Computed properties of Ba2Ag2IBr5 (Cm)

This crystal was modelled from BaAgI3 (C2/m) by replacing 83.3% of the I by Br in an ordered pattern.

Method
The DFT code relaxed the cell in r2SCAN, with the DFT code's soft PAW datasets, plane waves to 500 eV, Gaussian smearing of 0.02 eV. That geometry also served for the hybrid HSE06. A copy was also relaxed with PBEsol.

Computing times, on virtual CPUs of a shared AMD EPYC server
Method | k-points | One run
r2SCAN | 3×3×5 | 87 s on 1 CPU
PBEsol | 3×3×5 | 45 s on 1 CPU
HISS | 2×2×3 | 86 s on 1 CPU
HSE06 | 2×2×3 | 72 s on 1 CPU
One run is the wall time to compute the 10-atom cell from scratch, at fixed geometry with those k-points, plus any analysis of its bands, orbitals and charges, which differs between methods.

Spin-orbit coupling is left out of the properties listed below, though the crystal holds I. The formation energy's elemental references include the Br2 molecule and the I2 molecule.

Properties
Property | r2SCAN | HSE06 | PBEsol
Band gap (eV) | 3.20 | 3.83 | 2.57
Formation energy (eV/atom) | −1.726 | n/a | −1.521
Volume per atom (Å³) | 35.51 | n/a | 33.60
Bulk modulus (GPa) | n/a | n/a | 23
Harmonic-mean electron mass (m_e) | 0.351 | n/a | 0.301
Harmonic-mean hole mass (m_e) | 1.13 | n/a | 0.86

In r2SCAN the gap is direct; the valence edge is mainly Br p, I p and Ag d; the conduction edge is mainly Ag s and Ba s.

Stability
At 0 K, r2SCAN finds a vibration that is very soft or unstable. Its r2SCAN energy of mixing from BaAgI3 and BaAgBr3 in the C2/m structure is +8 meV/atom.

Structure
data_Ba2Ag2IBr5
_symmetry_space_group_name_H-M 'Cm'
_symmetry_Int_Tables_number 8
_cell_length_a 14.701
_cell_length_b 9.982
_cell_length_c 4.842
_cell_angle_alpha 90
_cell_angle_beta 91.8
_cell_angle_gamma 90
loop_
_atom_site_label
_atom_site_fract_x
_atom_site_fract_y
_atom_site_fract_z
Ag1 0.4984 0.3052 0.0267
I1 0.0979 0 0.7198
Br1 0.8877 0 0.2559
Br2 0.15 0.3093 0.2394
Br3 0.355 0.1921 0.7532
Ba1 0.2677 0 0.2382
Ba2 0.7398 0 0.7476